Relaxed structures: NbGe2

Biaxial strain was applied to NbGe2 in the (001) plane. Positive strain is tensile. The atoms and the rest of the lattice relaxed, so that the only stress is the imposed one.

NbGe2 (I4/mmm), relaxed in r2SCAN (our DFT code):
{"group": "I4/mmm", "cell": {"a": 3.387, "c": 8.506}, "sites": [["Ge", "4e", 0, 0, 0.3363], ["Nb", "2a", 0, 0, 0]]}

NbGe2 (I4/mmm), relaxed in vdW-DF2 (VASP):
{"group": "I4/mmm", "cell": {"a": 3.515, "c": 8.844}, "sites": [["Ge", "4e", 0, 0, 0.3403], ["Nb", "2a", 0, 0, 0]]}

NbGe2 (I4/mmm), relaxed in r2SCAN+D3(BJ)-ATM+SOC (our DFT code):
{"group": "I4/mmm", "cell": {"a": 3.373, "c": 8.48}, "sites": [["Ge", "4e", 0, 0, 0.3359], ["Nb", "2a", 0, 0, 0]]}

NbGe2 (I4/mmm), relaxed in HSE06 (our DFT code):
{"group": "I4/mmm", "cell": {"a": 3.376, "c": 8.466}, "sites": [["Ge", "4e", 0, 0, 0.3362], ["Nb", "2a", 0, 0, 0]]}

NbGe2 (I4/mmm), relaxed in HISS (our DFT code):
{"group": "I4/mmm", "cell": {"a": 3.361, "c": 8.428}, "sites": [["Ge", "4e", 0, 0, 0.336], ["Nb", "2a", 0, 0, 0]]}

NbGe2 (I4/mmm), -1.5% biaxial strain in the (001) plane, relaxed in r2SCAN (our DFT code):
{"group": "I4/mmm", "cell": {"a": 3.336, "c": 8.564}, "sites": [["Ge", "4e", 0, 0, 0.3355], ["Nb", "2a", 0, 0, 0]]}

NbGe2 (I4/mmm), -1.5% biaxial strain in the (001) plane, relaxed in PBEsol (GPAW):
{"group": "I4/mmm", "cell": {"a": 3.309, "c": 8.537}, "sites": [["Ge", "4e", 0, 0, 0.3354], ["Nb", "2a", 0, 0, 0]]}

NbGe2 (I4/mmm), -1.5% biaxial strain in the (001) plane, relaxed in vdW-DF2 (VASP):
{"group": "I4/mmm", "cell": {"a": 3.463, "c": 8.901}, "sites": [["Ge", "4e", 0, 0, 0.3394], ["Nb", "2a", 0, 0, 0]]}

NbGe2 (I4/mmm), -1.5% biaxial strain in the (001) plane, relaxed in r2SCAN+D3(BJ)-ATM+SOC (our DFT code):
{"group": "I4/mmm", "cell": {"a": 3.322, "c": 8.537}, "sites": [["Ge", "4e", 0, 0, 0.3351], ["Nb", "2a", 0, 0, 0]]}

NbGe2 (I4/mmm), -1.5% biaxial strain in the (001) plane, relaxed in HSE06 (our DFT code):
{"group": "I4/mmm", "cell": {"a": 3.325, "c": 8.531}, "sites": [["Ge", "4e", 0, 0, 0.3356], ["Nb", "2a", 0, 0, 0]]}

NbGe2 (I4/mmm), -1.5% biaxial strain in the (001) plane, relaxed in HISS (our DFT code):
{"group": "I4/mmm", "cell": {"a": 3.311, "c": 8.487}, "sites": [["Ge", "4e", 0, 0, 0.3353], ["Nb", "2a", 0, 0, 0]]}

NbGe2 (I4/mmm), -0.75% biaxial strain in the (001) plane, relaxed in r2SCAN (our DFT code):
{"group": "I4/mmm", "cell": {"a": 3.362, "c": 8.534}, "sites": [["Ge", "4e", 0, 0, 0.3359], ["Nb", "2a", 0, 0, 0]]}

NbGe2 (I4/mmm), -0.75% biaxial strain in the (001) plane, relaxed in PBEsol (GPAW):
{"group": "I4/mmm", "cell": {"a": 3.334, "c": 8.502}, "sites": [["Ge", "4e", 0, 0, 0.3358], ["Nb", "2a", 0, 0, 0]]}

NbGe2 (I4/mmm), -0.75% biaxial strain in the (001) plane, relaxed in vdW-DF2 (VASP):
{"group": "I4/mmm", "cell": {"a": 3.489, "c": 8.871}, "sites": [["Ge", "4e", 0, 0, 0.3399], ["Nb", "2a", 0, 0, 0]]}

NbGe2 (I4/mmm), -0.75% biaxial strain in the (001) plane, relaxed in r2SCAN+D3(BJ)-ATM+SOC (our DFT code):
{"group": "I4/mmm", "cell": {"a": 3.348, "c": 8.508}, "sites": [["Ge", "4e", 0, 0, 0.3355], ["Nb", "2a", 0, 0, 0]]}

NbGe2 (I4/mmm), -0.75% biaxial strain in the (001) plane, relaxed in HSE06 (our DFT code):
{"group": "I4/mmm", "cell": {"a": 3.35, "c": 8.496}, "sites": [["Ge", "4e", 0, 0, 0.3359], ["Nb", "2a", 0, 0, 0]]}

NbGe2 (I4/mmm), -0.75% biaxial strain in the (001) plane, relaxed in HISS (our DFT code):
{"group": "I4/mmm", "cell": {"a": 3.336, "c": 8.454}, "sites": [["Ge", "4e", 0, 0, 0.3356], ["Nb", "2a", 0, 0, 0]]}

NbGe2 (I4/mmm), +0.75% biaxial strain in the (001) plane, relaxed in r2SCAN (our DFT code):
{"group": "I4/mmm", "cell": {"a": 3.412, "c": 8.479}, "sites": [["Ge", "4e", 0, 0, 0.3367], ["Nb", "2a", 0, 0, 0]]}

NbGe2 (I4/mmm), +0.75% biaxial strain in the (001) plane, relaxed in PBEsol (GPAW):
{"group": "I4/mmm", "cell": {"a": 3.385, "c": 8.446}, "sites": [["Ge", "4e", 0, 0, 0.3365], ["Nb", "2a", 0, 0, 0]]}

NbGe2 (I4/mmm), +0.75% biaxial strain in the (001) plane, relaxed in vdW-DF2 (VASP):
{"group": "I4/mmm", "cell": {"a": 3.542, "c": 8.817}, "sites": [["Ge", "4e", 0, 0, 0.3407], ["Nb", "2a", 0, 0, 0]]}

NbGe2 (I4/mmm), +0.75% biaxial strain in the (001) plane, relaxed in r2SCAN+D3(BJ)-ATM+SOC (our DFT code):
{"group": "I4/mmm", "cell": {"a": 3.398, "c": 8.452}, "sites": [["Ge", "4e", 0, 0, 0.3363], ["Nb", "2a", 0, 0, 0]]}

NbGe2 (I4/mmm), +0.75% biaxial strain in the (001) plane, relaxed in HSE06 (our DFT code):
{"group": "I4/mmm", "cell": {"a": 3.401, "c": 8.443}, "sites": [["Ge", "4e", 0, 0, 0.3365], ["Nb", "2a", 0, 0, 0]]}

NbGe2 (I4/mmm), +0.75% biaxial strain in the (001) plane, relaxed in HISS (our DFT code):
{"group": "I4/mmm", "cell": {"a": 3.387, "c": 8.406}, "sites": [["Ge", "4e", 0, 0, 0.3363], ["Nb", "2a", 0, 0, 0]]}

NbGe2 (I4/mmm), +1.5% biaxial strain in the (001) plane, relaxed in r2SCAN (our DFT code):
{"group": "I4/mmm", "cell": {"a": 3.438, "c": 8.452}, "sites": [["Ge", "4e", 0, 0, 0.3371], ["Nb", "2a", 0, 0, 0]]}

NbGe2 (I4/mmm), +1.5% biaxial strain in the (001) plane, relaxed in PBEsol (GPAW):
{"group": "I4/mmm", "cell": {"a": 3.41, "c": 8.419}, "sites": [["Ge", "4e", 0, 0, 0.3368], ["Nb", "2a", 0, 0, 0]]}

NbGe2 (I4/mmm), +1.5% biaxial strain in the (001) plane, relaxed in vdW-DF2 (VASP):
{"group": "I4/mmm", "cell": {"a": 3.568, "c": 8.79}, "sites": [["Ge", "4e", 0, 0, 0.341], ["Nb", "2a", 0, 0, 0]]}

NbGe2 (I4/mmm), +1.5% biaxial strain in the (001) plane, relaxed in r2SCAN+D3(BJ)-ATM+SOC (our DFT code):
{"group": "I4/mmm", "cell": {"a": 3.423, "c": 8.425}, "sites": [["Ge", "4e", 0, 0, 0.3367], ["Nb", "2a", 0, 0, 0]]}

NbGe2 (I4/mmm), +1.5% biaxial strain in the (001) plane, relaxed in HSE06 (our DFT code):
{"group": "I4/mmm", "cell": {"a": 3.426, "c": 8.422}, "sites": [["Ge", "4e", 0, 0, 0.3368], ["Nb", "2a", 0, 0, 0]]}

NbGe2 (I4/mmm), +1.5% biaxial strain in the (001) plane, relaxed in HISS (our DFT code):
{"group": "I4/mmm", "cell": {"a": 3.412, "c": 8.386}, "sites": [["Ge", "4e", 0, 0, 0.3366], ["Nb", "2a", 0, 0, 0]]}

NbGe2 (I4/mmm), +1.5% biaxial strain in the (001) plane, other dimensions held, relaxed in r2SCAN (our DFT code):
{"group": "I4/mmm", "cell": {"a": 3.438, "c": 8.506}, "sites": [["Ge", "4e", 0, 0, 0.3372], ["Nb", "2a", 0, 0, 0]]}

NbGe2 (I4/mmm), +1.5% biaxial strain in the (001) plane, other dimensions held, relaxed in PBEsol (GPAW):
{"group": "I4/mmm", "cell": {"a": 3.41, "c": 8.473}, "sites": [["Ge", "4e", 0, 0, 0.3369], ["Nb", "2a", 0, 0, 0]]}

NbGe2 (I4/mmm), +1.5% biaxial strain in the (001) plane, other dimensions held, relaxed in vdW-DF2 (VASP):
{"group": "I4/mmm", "cell": {"a": 3.568, "c": 8.845}, "sites": [["Ge", "4e", 0, 0, 0.3413], ["Nb", "2a", 0, 0, 0]]}

NbGe2 (I4/mmm), +1.5% biaxial strain in the (001) plane, other dimensions held, relaxed in r2SCAN+D3(BJ)-ATM+SOC (our DFT code):
{"group": "I4/mmm", "cell": {"a": 3.423, "c": 8.48}, "sites": [["Ge", "4e", 0, 0, 0.3368], ["Nb", "2a", 0, 0, 0]]}

NbGe2 (I4/mmm), +1.5% biaxial strain in the (001) plane, other dimensions held, relaxed in HSE06 (our DFT code):
{"group": "I4/mmm", "cell": {"a": 3.426, "c": 8.467}, "sites": [["Ge", "4e", 0, 0, 0.3369], ["Nb", "2a", 0, 0, 0]]}

NbGe2 (I4/mmm), +1.5% biaxial strain in the (001) plane, other dimensions held, relaxed in HISS (our DFT code):
{"group": "I4/mmm", "cell": {"a": 3.412, "c": 8.427}, "sites": [["Ge", "4e", 0, 0, 0.3367], ["Nb", "2a", 0, 0, 0]]}
